Relaxed structures: CHN

Hydrostatic pressure was applied to CHN. The atoms and the lattice relaxed at each pressure.

CHN (I4mm), relaxed in HSE06+D3 (VASP):
{"group": "I4mm", "cell": {"a": 4.424, "c": 4.251}, "sites": [["C", "2a", 0, 0, 0.9996], ["H", "2a", 0, 0, 0.2544], ["N", "2a", 0, 0, 0.7293]]}

CHN (I4mm), relaxed in rev-vdW-DF2 (VASP):
{"group": "I4mm", "cell": {"a": 4.261, "c": 4.273}, "sites": [["C", "2a", 0, 0, 0.9996], ["H", "2a", 0, 0, 0.2553], ["N", "2a", 0, 0, 0.7284]]}

CHN (I4mm), relaxed in r2SCAN+D3(BJ) (VASP):
{"group": "I4mm", "cell": {"a": 4.196, "c": 4.257}, "sites": [["C", "2a", 0, 0, 0], ["H", "2a", 0, 0, 0.2543], ["N", "2a", 0, 0, 0.729]]}

CHN (I4mm), relaxed in r2SCAN+rVV10 (VASP):
{"group": "I4mm", "cell": {"a": 4.156, "c": 4.256}, "sites": [["C", "2a", 0, 0, 0], ["H", "2a", 0, 0, 0.2547], ["N", "2a", 0, 0, 0.7287]]}

CHN (I4mm), at 1 GPa, relaxed in HSE06+D3 (VASP):
{"group": "I4mm", "cell": {"a": 4.187, "c": 4.218}, "sites": [["C", "2a", 0, 0, 0.9996], ["H", "2a", 0, 0, 0.2564], ["N", "2a", 0, 0, 0.7273]]}

CHN (I4mm), at 1 GPa, relaxed in rev-vdW-DF2 (VASP):
{"group": "I4mm", "cell": {"a": 4.058, "c": 4.234}, "sites": [["C", "2a", 0, 0, 0.9997], ["H", "2a", 0, 0, 0.2577], ["N", "2a", 0, 0, 0.7259]]}

CHN (I4mm), at 1 GPa, relaxed in r2SCAN+D3(BJ) (VASP):
{"group": "I4mm", "cell": {"a": 4.024, "c": 4.22}, "sites": [["C", "2a", 0, 0, 0], ["H", "2a", 0, 0, 0.2566], ["N", "2a", 0, 0, 0.7267]]}

CHN (I4mm), at 1 GPa, relaxed in r2SCAN+rVV10 (VASP):
{"group": "I4mm", "cell": {"a": 3.997, "c": 4.219}, "sites": [["C", "2a", 0, 0, 0], ["H", "2a", 0, 0, 0.2569], ["N", "2a", 0, 0, 0.7264]]}

CHN (I4mm), at 2 GPa, relaxed in HSE06+D3 (VASP):
{"group": "I4mm", "cell": {"a": 4.046, "c": 4.19}, "sites": [["C", "2a", 0, 0, 0.9997], ["H", "2a", 0, 0, 0.2581], ["N", "2a", 0, 0, 0.7255]]}

CHN (I4mm), at 2 GPa, relaxed in rev-vdW-DF2 (VASP):
{"group": "I4mm", "cell": {"a": 3.936, "c": 4.201}, "sites": [["C", "2a", 0, 0, 0.9997], ["H", "2a", 0, 0, 0.2597], ["N", "2a", 0, 0, 0.7238]]}

CHN (I4mm), at 2 GPa, relaxed in r2SCAN+D3(BJ) (VASP):
{"group": "I4mm", "cell": {"a": 3.916, "c": 4.189}, "sites": [["C", "2a", 0, 0, 0.0001], ["H", "2a", 0, 0, 0.2585], ["N", "2a", 0, 0, 0.7247]]}

CHN (I4mm), at 2 GPa, relaxed in r2SCAN+rVV10 (VASP):
{"group": "I4mm", "cell": {"a": 3.896, "c": 4.19}, "sites": [["C", "2a", 0, 0, 0], ["H", "2a", 0, 0, 0.2587], ["N", "2a", 0, 0, 0.7245]]}

CHN (I4mm), at 3 GPa, relaxed in HSE06+D3 (VASP):
{"group": "I4mm", "cell": {"a": 3.943, "c": 4.165}, "sites": [["C", "2a", 0, 0, 0.9997], ["H", "2a", 0, 0, 0.2597], ["N", "2a", 0, 0, 0.724]]}

CHN (I4mm), at 3 GPa, relaxed in rev-vdW-DF2 (VASP):
{"group": "I4mm", "cell": {"a": 3.848, "c": 4.174}, "sites": [["C", "2a", 0, 0, 0.9998], ["H", "2a", 0, 0, 0.2615], ["N", "2a", 0, 0, 0.7221]]}

CHN (I4mm), at 3 GPa, relaxed in r2SCAN+D3(BJ) (VASP):
{"group": "I4mm", "cell": {"a": 3.836, "c": 4.163}, "sites": [["C", "2a", 0, 0, 0.0001], ["H", "2a", 0, 0, 0.2601], ["N", "2a", 0, 0, 0.7231]]}

CHN (I4mm), at 3 GPa, relaxed in r2SCAN+rVV10 (VASP):
{"group": "I4mm", "cell": {"a": 3.82, "c": 4.164}, "sites": [["C", "2a", 0, 0, 0.0001], ["H", "2a", 0, 0, 0.2604], ["N", "2a", 0, 0, 0.7229]]}

CHN (I4mm), at 4 GPa, relaxed in HSE06+D3 (VASP):
{"group": "I4mm", "cell": {"a": 3.86, "c": 4.142}, "sites": [["C", "2a", 0, 0, 0.9997], ["H", "2a", 0, 0, 0.261], ["N", "2a", 0, 0, 0.7225]]}

CHN (I4mm), at 4 GPa, relaxed in rev-vdW-DF2 (VASP):
{"group": "I4mm", "cell": {"a": 3.779, "c": 4.15}, "sites": [["C", "2a", 0, 0, 0.9998], ["H", "2a", 0, 0, 0.263], ["N", "2a", 0, 0, 0.7205]]}

CHN (I4mm), at 4 GPa, relaxed in r2SCAN+D3(BJ) (VASP):
{"group": "I4mm", "cell": {"a": 3.772, "c": 4.14}, "sites": [["C", "2a", 0, 0, 0.0001], ["H", "2a", 0, 0, 0.2616], ["N", "2a", 0, 0, 0.7216]]}

CHN (I4mm), at 4 GPa, relaxed in r2SCAN+rVV10 (VASP):
{"group": "I4mm", "cell": {"a": 3.759, "c": 4.141}, "sites": [["C", "2a", 0, 0, 0.0001], ["H", "2a", 0, 0, 0.2618], ["N", "2a", 0, 0, 0.7214]]}
